Relaxed structures: Ni5Al3

In Ni5Al3, one Ni atom in 20 (next to 6 Al and 7 Ni) was replaced by Ag or Pt. All runs used one cell of 32 atoms, in which the atoms and the lattice relaxed.

Ag substituting for Ni (next to 6 Al and 7 Ni) in Ni5Al3 (Cmmm), 1 in 20, relaxed in r2SCAN:
{"group": "Fmm2", "cell": {"a": 7.492, "b": 14.901, "c": 13.284}, "sites": [["Ag", "4a", 0, 0, 0.8862], ["Al", "8b", 0.25, 0.25, 0.2505], ["Al", "8c", 0, 0.1105, 0.2497], ["Al", "8c", 0, 0.1155, 0.7445], ["Al", "8c", 0, 0.1407, 0.5003], ["Al", "8c", 0, 0.1439, 0.0033], ["Al", "8d", 0.2402, 0, 0.5055], ["Ni", "4a", 0, 0, 0.1102], ["Ni", "4a", 0, 0, 0.3872], ["Ni", "4a", 0, 0, 0.6166], ["Ni", "8b", 0.25, 0.25, 0.4996], ["Ni", "8c", 0, 0.2486, 0.8615], ["Ni", "8c", 0, 0.2497, 0.1392], ["Ni", "8d", 0.2462, 0, 0.2466], ["Ni", "16e", 0.246, 0.126, 0.375], ["Ni", "16e", 0.2491, 0.1259, 0.1245]]}

Ag substituting for Ni (next to 6 Al and 7 Ni) in Ni5Al3 (Cmmm), 1 in 20, relaxed in PBEsol:
{"group": "Fmm2", "cell": {"a": 7.478, "b": 14.883, "c": 13.278}, "sites": [["Ag", "4a", 0, 0, 0.3864], ["Al", "8b", 0.25, 0.25, 0.2505], ["Al", "8c", 0, 0.1102, 0.7496], ["Al", "8c", 0, 0.1151, 0.2447], ["Al", "8c", 0, 0.1409, 0.0003], ["Al", "8c", 0, 0.144, 0.5032], ["Al", "8d", 0.2402, 0, 0.0054], ["Ni", "4a", 0, 0, 0.1165], ["Ni", "4a", 0, 0, 0.61], ["Ni", "4a", 0, 0, 0.8871], ["Ni", "8b", 0.25, 0.25, 0.4996], ["Ni", "8c", 0, 0.2487, 0.3616], ["Ni", "8c", 0, 0.2498, 0.6391], ["Ni", "8d", 0.2465, 0, 0.7467], ["Ni", "16e", 0.2463, 0.1259, 0.875], ["Ni", "16e", 0.2491, 0.126, 0.6245]]}

Ag substituting for Ni (next to 6 Al and 7 Ni) in Ni5Al3 (Cmmm), 1 in 20, relaxed in HSE06:
{"group": "Fmm2", "cell": {"a": 7.482, "b": 14.86, "c": 13.35}, "sites": [["Ag", "4a", 0, 0, 0.8877], ["Al", "8b", 0.25, 0.25, 0.2508], ["Al", "8c", 0, 0.1078, 0.25], ["Al", "8c", 0, 0.1135, 0.7436], ["Al", "8c", 0, 0.1432, 0.5], ["Al", "8c", 0, 0.1466, 0.0034], ["Al", "8d", 0.2399, 0, 0.5061], ["Ni", "4a", 0, 0, 0.1083], ["Ni", "4a", 0, 0, 0.3897], ["Ni", "4a", 0, 0, 0.6144], ["Ni", "8b", 0.25, 0.25, 0.4996], ["Ni", "8c", 0, 0.2485, 0.8593], ["Ni", "8c", 0, 0.2496, 0.1415], ["Ni", "8d", 0.2474, 0, 0.2469], ["Ni", "16e", 0.2461, 0.1259, 0.375], ["Ni", "16e", 0.249, 0.126, 0.1244]]}

Pt substituting for Ni (next to 6 Al and 7 Ni) in Ni5Al3 (Cmmm), 1 in 20, relaxed in r2SCAN:
{"group": "Fmm2", "cell": {"a": 7.485, "b": 14.831, "c": 13.286}, "sites": [["Al", "8b", 0.25, 0.25, 0.2498], ["Al", "8c", 0, 0.1104, 0.7507], ["Al", "8c", 0, 0.113, 0.2531], ["Al", "8c", 0, 0.1403, 0.4995], ["Al", "8c", 0, 0.1423, 0.9984], ["Al", "8d", 0.2434, 0, 0.4959], ["Ni", "4a", 0, 0, 0.3862], ["Ni", "4a", 0, 0, 0.6123], ["Ni", "4a", 0, 0, 0.8879], ["Ni", "8b", 0.25, 0.25, 0.0002], ["Ni", "8c", 0, 0.2496, 0.6383], ["Ni", "8c", 0, 0.2498, 0.8614], ["Ni", "8d", 0.2465, 0, 0.7529], ["Ni", "16e", 0.2461, 0.1262, 0.6257], ["Ni", "16e", 0.2498, 0.126, 0.875], ["Pt", "4a", 0, 0, 0.1107]]}

Pt substituting for Ni (next to 6 Al and 7 Ni) in Ni5Al3 (Cmmm), 1 in 20, relaxed in PBEsol:
{"group": "Fmm2", "cell": {"a": 7.468, "b": 14.818, "c": 13.285}, "sites": [["Al", "8b", 0.25, 0.25, 0.2502], ["Al", "8c", 0, 0.1101, 0.2493], ["Al", "8c", 0, 0.1129, 0.7469], ["Al", "8c", 0, 0.1405, 0.5005], ["Al", "8c", 0, 0.1424, 0.0015], ["Al", "8d", 0.2432, 0, 0.5041], ["Ni", "4a", 0, 0, 0.112], ["Ni", "4a", 0, 0, 0.3875], ["Ni", "4a", 0, 0, 0.614], ["Ni", "8b", 0.25, 0.25, 0.4997], ["Ni", "8c", 0, 0.2495, 0.3619], ["Ni", "8c", 0, 0.2497, 0.1385], ["Ni", "8d", 0.2469, 0, 0.2472], ["Ni", "16e", 0.2464, 0.1261, 0.3744], ["Ni", "16e", 0.2498, 0.126, 0.125], ["Pt", "4a", 0, 0, 0.8893]]}

Pt substituting for Ni (next to 6 Al and 7 Ni) in Ni5Al3 (Cmmm), 1 in 20, relaxed in HSE06:
{"group": "Fmm2", "cell": {"a": 7.486, "b": 14.786, "c": 13.322}, "sites": [["Al", "8b", 0.25, 0.25, 0.2503], ["Al", "8c", 0, 0.1078, 0.2494], ["Al", "8c", 0, 0.1107, 0.7463], ["Al", "8c", 0, 0.1427, 0.5004], ["Al", "8c", 0, 0.1445, 0.0015], ["Al", "8d", 0.2439, 0, 0.5044], ["Ni", "4a", 0, 0, 0.1104], ["Ni", "4a", 0, 0, 0.3903], ["Ni", "4a", 0, 0, 0.6111], ["Ni", "8b", 0.25, 0.25, 0.4997], ["Ni", "8c", 0, 0.2494, 0.3595], ["Ni", "8c", 0, 0.2497, 0.1409], ["Ni", "8d", 0.2472, 0, 0.2476], ["Ni", "16e", 0.2462, 0.1262, 0.3742], ["Ni", "16e", 0.2499, 0.126, 0.1252], ["Pt", "4a", 0, 0, 0.8907]]}
